Relaxed structures: ZnSiAs2

The amount of Nb in ZnSiAs2 was varied, by putting it in place of one Zn atom in cells of 64, 40 and 16 atoms. In each cell the atoms and the lattice relaxed.

ZnSiAs2 (I-42d), relaxed in SCAN (GPAW):
{"group": "I-42d", "cell": {"a": 5.585, "c": 10.915}, "sites": [["As", "8d", 0.2389, 0.25, 0.625], ["Si", "4b", 0, 0, 0.5], ["Zn", "4a", 0, 0, 0]]}

ZnSiAs2 (I-42d), relaxed in HISS (our DFT code):
{"group": "I-42d", "cell": {"a": 5.596, "c": 10.877}, "sites": [["As", "8d", 0.2343, 0.25, 0.625], ["Si", "4b", 0, 0, 0.5], ["Zn", "4a", 0, 0, 0]]}

Nb substituting for Zn in ZnSiAs2 (I-42d), 6.25% Nb, spin-polarized, relaxed in r2SCAN (our DFT code):
{"group": "I-4", "cell": {"a": 11.246, "c": 21.861}, "sites": [["As", "8g", 0.1183, 0.8748, 0.6878], ["As", "8g", 0.1186, 0.3759, 0.1878], ["As", "8g", 0.1188, 0.8746, 0.188], ["As", "8g", 0.119, 0.3755, 0.6873], ["As", "8g", 0.1233, 0.1299, 0.5629], ["As", "8g", 0.1238, 0.6327, 0.5623], ["As", "8g", 0.1255, 0.6309, 0.0626], ["As", "8g", 0.1274, 0.1346, 0.0642], ["Nb", "2a", 0, 0, 0], ["Si", "2c", 0, 0.5, 0.25], ["Si", "2d", 0, 0.5, 0.75], ["Si", "4e", 0, 0, 0.25], ["Si", "8g", 0.0002, 0.2498, 0.6251], ["Si", "8g", 0.0013, 0.7482, 0.1261], ["Si", "8g", 0.2472, 0.2475, 0.5], ["Zn", "2b", 0, 0, 0.5], ["Zn", "4f", 0, 0.5, 0.0002], ["Zn", "8g", 0.0002, 0.2496, 0.3748], ["Zn", "8g", 0.0028, 0.2512, 0.8748], ["Zn", "8g", 0.2496, 0.2497, 0.2496]]}

Nb substituting for Zn in ZnSiAs2 (I-42d), 6.25% Nb, spin-polarized, relaxed in PBEsol (our DFT code):
{"group": "I-4", "cell": {"a": 11.203, "c": 21.828}, "sites": [["As", "8g", 0.1194, 0.8747, 0.6877], ["As", "8g", 0.1198, 0.3759, 0.1878], ["As", "8g", 0.1201, 0.8746, 0.1882], ["As", "8g", 0.1205, 0.3758, 0.6871], ["As", "8g", 0.1234, 0.1288, 0.5628], ["As", "8g", 0.1236, 0.6316, 0.5622], ["As", "8g", 0.1255, 0.6297, 0.0627], ["As", "8g", 0.1267, 0.1332, 0.064], ["Nb", "2a", 0, 0, 0], ["Si", "2c", 0, 0.5, 0.25], ["Si", "2d", 0, 0.5, 0.75], ["Si", "4e", 0, 0, 0.2501], ["Si", "8g", 0.0003, 0.2499, 0.6251], ["Si", "8g", 0.0016, 0.7483, 0.1263], ["Si", "8g", 0.2472, 0.2477, 0.4998], ["Zn", "2b", 0, 0, 0.5], ["Zn", "4f", 0, 0.5, 0.0003], ["Zn", "8g", 0.0001, 0.2495, 0.3748], ["Zn", "8g", 0.0033, 0.2508, 0.8751], ["Zn", "8g", 0.2494, 0.7505, 0.7504]]}

Nb substituting for Zn in ZnSiAs2 (I-42d), 6.25% Nb, spin-polarized, relaxed in HSE06 (our DFT code):
{"group": "I-4", "cell": {"a": 11.294, "c": 21.87}, "sites": [["As", "8g", 0.117, 0.8748, 0.6877], ["As", "8g", 0.1172, 0.3759, 0.1877], ["As", "8g", 0.1175, 0.8747, 0.1879], ["As", "8g", 0.1177, 0.3756, 0.6873], ["As", "8g", 0.1235, 0.1315, 0.5628], ["As", "8g", 0.1239, 0.634, 0.5623], ["As", "8g", 0.1255, 0.6324, 0.0626], ["As", "8g", 0.1268, 0.1358, 0.064], ["Nb", "2a", 0, 0, 0], ["Si", "2c", 0, 0.5, 0.25], ["Si", "2d", 0, 0.5, 0.75], ["Si", "4e", 0, 0, 0.25], ["Si", "8g", 0.0002, 0.2498, 0.6252], ["Si", "8g", 0.0012, 0.7484, 0.126], ["Si", "8g", 0.2477, 0.2478, 0.5001], ["Zn", "2b", 0, 0, 0.5], ["Zn", "4f", 0, 0.5, 0.0002], ["Zn", "8g", 0.0002, 0.2496, 0.3749], ["Zn", "8g", 0.0026, 0.251, 0.875], ["Zn", "8g", 0.2496, 0.2497, 0.2496]]}

Nb substituting for Zn in ZnSiAs2 (I-42d), 6.25% Nb, spin-polarized, relaxed in HISS (our DFT code):
{"group": "I-4", "cell": {"a": 11.229, "c": 21.761}, "sites": [["As", "8g", 0.117, 0.8749, 0.6878], ["As", "8g", 0.1172, 0.8746, 0.1877], ["As", "8g", 0.1173, 0.3762, 0.1877], ["As", "8g", 0.1173, 0.3753, 0.6875], ["As", "8g", 0.1232, 0.1315, 0.5628], ["As", "8g", 0.1242, 0.634, 0.5624], ["As", "8g", 0.1255, 0.6325, 0.0625], ["As", "8g", 0.1281, 0.1373, 0.0644], ["Nb", "2a", 0, 0, 0], ["Si", "2c", 0, 0.5, 0.25], ["Si", "2d", 0, 0.5, 0.75], ["Si", "4e", 0, 0, 0.2499], ["Si", "8g", 0.0001, 0.2498, 0.6252], ["Si", "8g", 0.0008, 0.7481, 0.126], ["Si", "8g", 0.2474, 0.2474, 0.5002], ["Zn", "2b", 0, 0, 0.5], ["Zn", "4f", 0, 0.5, 0.0001], ["Zn", "8g", 0.0003, 0.2495, 0.375], ["Zn", "8g", 0.0021, 0.2511, 0.8748], ["Zn", "8g", 0.2497, 0.2499, 0.2497]]}

Nb substituting for Zn in ZnSiAs2 (I-42d), 10% Nb, spin-polarized, relaxed in r2SCAN (our DFT code):
{"group": "I-4", "cell": {"a": 12.593, "c": 10.94}, "sites": [["As", "8g", 0.0457, 0.6463, 0.6249], ["As", "8g", 0.0478, 0.1589, 0.3722], ["As", "8g", 0.0529, 0.1448, 0.8757], ["As", "8g", 0.0532, 0.6525, 0.124], ["As", "8g", 0.2443, 0.2485, 0.6264], ["Nb", "2b", 0, 0, 0.5], ["Si", "2a", 0, 0, 0], ["Si", "2d", 0, 0.5, 0.75], ["Si", "8g", 0.1, 0.3033, 0.5013], ["Si", "8g", 0.1012, 0.7989, 0.2474], ["Zn", "2c", 0, 0.5, 0.25], ["Zn", "8g", 0.0982, 0.7986, 0.7501], ["Zn", "8g", 0.1017, 0.2988, 0.0007]]}

Nb substituting for Zn in ZnSiAs2 (I-42d), 10% Nb, spin-polarized, relaxed in PBEsol (our DFT code):
{"group": "I-4", "cell": {"a": 12.54, "c": 10.931}, "sites": [["As", "8g", 0.0468, 0.6466, 0.6249], ["As", "8g", 0.0476, 0.1578, 0.3732], ["As", "8g", 0.0524, 0.1457, 0.8759], ["As", "8g", 0.0524, 0.6518, 0.1238], ["As", "8g", 0.2457, 0.2493, 0.6272], ["Nb", "2b", 0, 0, 0.5], ["Si", "2a", 0, 0, 0], ["Si", "2d", 0, 0.5, 0.75], ["Si", "8g", 0.1002, 0.3032, 0.5022], ["Si", "8g", 0.1014, 0.7988, 0.247], ["Zn", "2c", 0, 0.5, 0.25], ["Zn", "8g", 0.0976, 0.7991, 0.7493], ["Zn", "8g", 0.1017, 0.2988, 0.001]]}

Nb substituting for Zn in ZnSiAs2 (I-42d), 10% Nb, spin-polarized, relaxed in HSE06 (our DFT code):
{"group": "I-4", "cell": {"a": 12.644, "c": 10.943}, "sites": [["As", "8g", 0.0445, 0.6458, 0.6248], ["As", "8g", 0.0469, 0.1596, 0.3726], ["As", "8g", 0.0534, 0.1437, 0.8756], ["As", "8g", 0.0545, 0.6531, 0.124], ["As", "8g", 0.2432, 0.2479, 0.6264], ["Nb", "2b", 0, 0, 0.5], ["Si", "2a", 0, 0, 0], ["Si", "2d", 0, 0.5, 0.75], ["Si", "8g", 0.1, 0.3028, 0.5011], ["Si", "8g", 0.1011, 0.799, 0.2476], ["Zn", "2c", 0, 0.5, 0.25], ["Zn", "8g", 0.0983, 0.7988, 0.7499], ["Zn", "8g", 0.1016, 0.2989, 0.0007]]}

Nb substituting for Zn in ZnSiAs2 (I-42d), 10% Nb, spin-polarized, relaxed in HISS (our DFT code):
{"group": "I-4", "cell": {"a": 12.575, "c": 10.884}, "sites": [["As", "8g", 0.0445, 0.646, 0.6251], ["As", "8g", 0.0474, 0.1614, 0.3717], ["As", "8g", 0.0535, 0.1434, 0.8753], ["As", "8g", 0.0542, 0.6531, 0.1238], ["As", "8g", 0.2429, 0.2477, 0.6258], ["Nb", "2b", 0, 0, 0.5], ["Si", "2a", 0, 0, 0], ["Si", "2d", 0, 0.5, 0.75], ["Si", "8g", 0.0998, 0.3032, 0.5009], ["Si", "8g", 0.1009, 0.7987, 0.2477], ["Zn", "2c", 0, 0.5, 0.25], ["Zn", "8g", 0.0988, 0.7988, 0.7504], ["Zn", "8g", 0.1017, 0.2987, 0.0003]]}

Nb substituting for Zn in ZnSiAs2 (I-42d), 25% Nb, relaxed in r2SCAN (our DFT code):
16
Lattice="-2.8135 -2.8297 5.5216 2.8135 2.8297 5.5216 -5.6368 5.6693 0" pbc="T T T"
As -1.489 1.427 1.361
As -4.164 4.267 1.383
Si -2.816 0.002 2.772
Nb -0.002 2.832 2.794
As -1.387 -1.335 4.122
As -4.244 1.34 4.122
As -1.446 4.33 4.17
As -4.196 7.003 4.17
Si -5.647 0.037 5.526
Zn -2.859 2.797 5.519
Zn -8.41 2.877 5.519
Si -5.622 5.637 5.526
As -1.329 1.407 6.883
As -4.291 4.237 6.905
Si -5.634 2.837 8.262
Zn -2.821 5.667 8.269

Nb substituting for Zn in ZnSiAs2 (I-42d), 25% Nb, relaxed in PBEsol (our DFT code):
16
Lattice="-2.797 -2.8188 5.5139 2.797 2.8188 5.5139 -5.6095 5.6531 0" pbc="T T T"
As -1.467 1.433 1.363
As -4.161 4.259 1.377
Si -2.801 0.004 2.766
Nb -0.004 2.823 2.805
As -1.377 -1.341 4.109
As -4.224 1.349 4.109
As -1.444 4.306 4.169
As -4.173 6.992 4.169
Zn -2.758 -2.768 5.511
Si -5.615 0.044 5.518
Zn -2.844 2.776 5.511
Si -5.596 5.616 5.518
As -1.338 1.394 6.877
As -4.253 4.221 6.891
Si -5.606 2.83 8.246
Zn -2.809 5.649 8.253

Nb substituting for Zn in ZnSiAs2 (I-42d), 25% Nb, relaxed in SCAN (GPAW):
16
Lattice="-2.8051 -2.8204 5.508 2.8051 2.8204 5.508 -5.6196 5.6503 0" pbc="T T T"
As -1.482 1.42 1.356
As -4.161 4.253 1.381
Si -2.807 0.002 2.762
Nb -0.002 2.823 2.785
As -1.388 -1.341 4.113
As -4.227 1.346 4.113
As -1.441 4.315 4.16
As -4.183 6.981 4.16
Si -5.629 0.04 5.512
Zn -2.844 2.793 5.506
Zn -8.39 2.862 5.506
Si -5.606 5.615 5.512
As -1.328 1.405 6.864
As -4.269 4.223 6.889
Si -5.617 2.828 8.243
Zn -2.812 5.648 8.252

Nb substituting for Zn in ZnSiAs2 (I-42d), 25% Nb, relaxed in HSE06 (our DFT code):
16
Lattice="-2.8228 -2.8351 5.5275 2.8228 2.8351 5.5275 -5.6525 5.6773 0" pbc="T T T"
As -1.504 1.441 1.371
As -4.16 4.272 1.383
Si -2.825 0.002 2.771
Nb -0.002 2.837 2.795
As -1.392 -1.321 4.123
As -4.257 1.325 4.123
As -1.441 4.344 4.172
As -4.215 7.007 4.172
Zn -2.781 -2.792 5.527
Si -5.661 0.034 5.531
Zn -2.868 2.795 5.527
Si -5.641 5.647 5.531
As -1.323 1.398 6.898
As -4.319 4.244 6.91
Si -5.651 2.84 8.274
Zn -2.828 5.676 8.276
